Relaxed structures: La2Au6Al

One point defect at a time was put into La2Au6Al: Au-on-La antisite; Au interstitial; H interstitial. The perfect cell has 27 atoms. Its lattice was held, and the atoms relaxed.

La2Au6Al (P-3m1), relaxed in r2SCAN+D3(BJ)-ATM:
{"group": "P-3m1", "cell": {"a": 6.331, "c": 5.557}, "sites": [["Al", "1a", 0, 0, 0], ["Au", "6i", 0.1786, 0.3572, 0.6918], ["La", "2d", "1/3", "2/3", 0.1708]]}

A neutral Au-on-La antisite in La2Au6Al (P-3m1), 27-atom cell, relaxed in r2SCAN (doubtful: the result may have an error that comes from the set-up or the analysis):
{"group": "R3", "cell": {"a": 11.016, "c": 16.707}, "sites": [["Al", "9b", 0.0172, 0.676, 0.0043], ["Au", "3a", 0, 0, 0.5952], ["Au", "9b", 0, 0.498, 0.2334], ["Au", "9b", 0.0007, 0.8463, 0.1035], ["Au", "9b", 0.0028, 0.851, 0.7618], ["Au", "9b", 0.0028, 0.482, 0.563], ["Au", "9b", 0.1501, 0.1495, 0.4407], ["Au", "9b", 0.1645, 0.3432, 0.2352], ["La", "3a", 0, 0, 0.274], ["La", "3a", 0, 0, 0.9391], ["La", "9b", 0.0069, 0.3401, 0.3887]]}

A neutral Au-on-La antisite in La2Au6Al (P-3m1), 27-atom cell, relaxed in PBEsol (doubtful: the result may have an error that comes from the set-up or the analysis):
{"group": "R3", "cell": {"a": 10.852, "c": 16.634}, "sites": [["Al", "9b", 0.0174, 0.6777, 0.6684], ["Au", "3a", 0, 0, 0.2785], ["Au", "9b", 0.0006, 0.851, 0.1047], ["Au", "9b", 0.0013, 0.8452, 0.7719], ["Au", "9b", 0.0014, 0.8481, 0.4322], ["Au", "9b", 0.0031, 0.4774, 0.2282], ["Au", "9b", 0.0053, 0.5018, 0.898], ["Au", "9b", 0.1678, 0.3508, 0.8997], ["La", "3a", 0, 0, 0.6075], ["La", "3a", 0, 0, 0.9387], ["La", "9b", 0.0002, 0.3263, 0.3886]]}

A neutral Au-on-La antisite in La2Au6Al (P-3m1), 27-atom cell, relaxed in r2SCAN+D3(BJ)-ATM (doubtful: the result may have an error that comes from the set-up or the analysis):
{"group": "R3", "cell": {"a": 10.966, "c": 16.672}, "sites": [["Al", "9b", 0.0173, 0.6762, 0.0039], ["Au", "3a", 0, 0, 0.5976], ["Au", "9b", 0.0008, 0.4986, 0.2332], ["Au", "9b", 0.0009, 0.846, 0.1038], ["Au", "9b", 0.0024, 0.8504, 0.7621], ["Au", "9b", 0.003, 0.4817, 0.5627], ["Au", "9b", 0.15, 0.1496, 0.4403], ["Au", "9b", 0.1648, 0.3444, 0.235], ["La", "3a", 0, 0, 0.2738], ["La", "3a", 0, 0, 0.9395], ["La", "9b", 0.0067, 0.3399, 0.3887]]}

A neutral Au interstitial in La2Au6Al (P-3m1), 27-atom cell, relaxed in r2SCAN:
{"group": "R-3", "cell": {"a": 11.016, "c": 16.707}, "sites": [["Al", "3b", 0, 0, 0.5], ["Al", "6c", 0, 0, 0.1516], ["Au", "3a", 0, 0, 0], ["Au", "18f", 0.0008, 0.8441, 0.7341], ["Au", "18f", 0.0155, 0.2214, 0.9136], ["Au", "18f", 0.0167, 0.8288, 0.4012], ["La", "18f", 0.004, 0.3562, 0.7605]]}

A neutral Au interstitial in La2Au6Al (P-3m1), 27-atom cell, relaxed in PBEsol:
{"group": "R-3", "cell": {"a": 10.852, "c": 16.634}, "sites": [["Al", "3b", 0, 0, 0.5], ["Al", "6c", 0, 0, 0.1514], ["Au", "3a", 0, 0, 0], ["Au", "18f", 0.0008, 0.1567, 0.2661], ["Au", "18f", 0.0155, 0.222, 0.9142], ["Au", "18f", 0.0166, 0.8293, 0.4001], ["La", "18f", 0.0043, 0.3562, 0.7607]]}

A neutral Au interstitial in La2Au6Al (P-3m1), 27-atom cell, relaxed in r2SCAN+D3(BJ)-ATM:
{"group": "R-3", "cell": {"a": 10.966, "c": 16.672}, "sites": [["Al", "3b", 0, 0, 0.5], ["Al", "6c", 0, 0, 0.1515], ["Au", "3a", 0, 0, 0], ["Au", "18f", 0.0002, 0.8437, 0.7343], ["Au", "18f", 0.0155, 0.2214, 0.9136], ["Au", "18f", 0.0166, 0.8291, 0.4011], ["La", "18f", 0.004, 0.3562, 0.7605]]}

A neutral H interstitial in La2Au6Al (P-3m1), 27-atom cell, relaxed in r2SCAN:
{"group": "R-3", "cell": {"a": 11.016, "c": 16.707}, "sites": [["Al", "3b", 0, 0, 0.5], ["Al", "6c", 0, 0, 0.1809], ["Au", "18f", 0.0002, 0.8088, 0.73], ["Au", "18f", 0.0041, 0.1769, 0.6041], ["Au", "18f", 0.0044, 0.8307, 0.0675], ["H", "3a", 0, 0, 0], ["La", "18f", 0.002, 0.6715, 0.2236]]}

A neutral H interstitial in La2Au6Al (P-3m1), 27-atom cell, relaxed in PBEsol:
{"group": "R-3", "cell": {"a": 10.852, "c": 16.634}, "sites": [["Al", "3b", 0, 0, 0.5], ["Al", "6c", 0, 0, 0.1792], ["Au", "18f", 0.0006, 0.1924, 0.2701], ["Au", "18f", 0.0045, 0.1758, 0.6058], ["Au", "18f", 0.0063, 0.8299, 0.0659], ["H", "3a", 0, 0, 0], ["La", "18f", 0.002, 0.6716, 0.2237]]}

A neutral H interstitial in La2Au6Al (P-3m1), 27-atom cell, relaxed in r2SCAN+D3(BJ)-ATM:
{"group": "R-3", "cell": {"a": 10.966, "c": 16.672}, "sites": [["Al", "3b", 0, 0, 0.5], ["Al", "6c", 0, 0, 0.1801], ["Au", "18f", 0, 0.1908, 0.2701], ["Au", "18f", 0.0041, 0.1768, 0.6043], ["Au", "18f", 0.0045, 0.8301, 0.0672], ["H", "3a", 0, 0, 0], ["La", "18f", 0.0019, 0.6713, 0.2235]]}
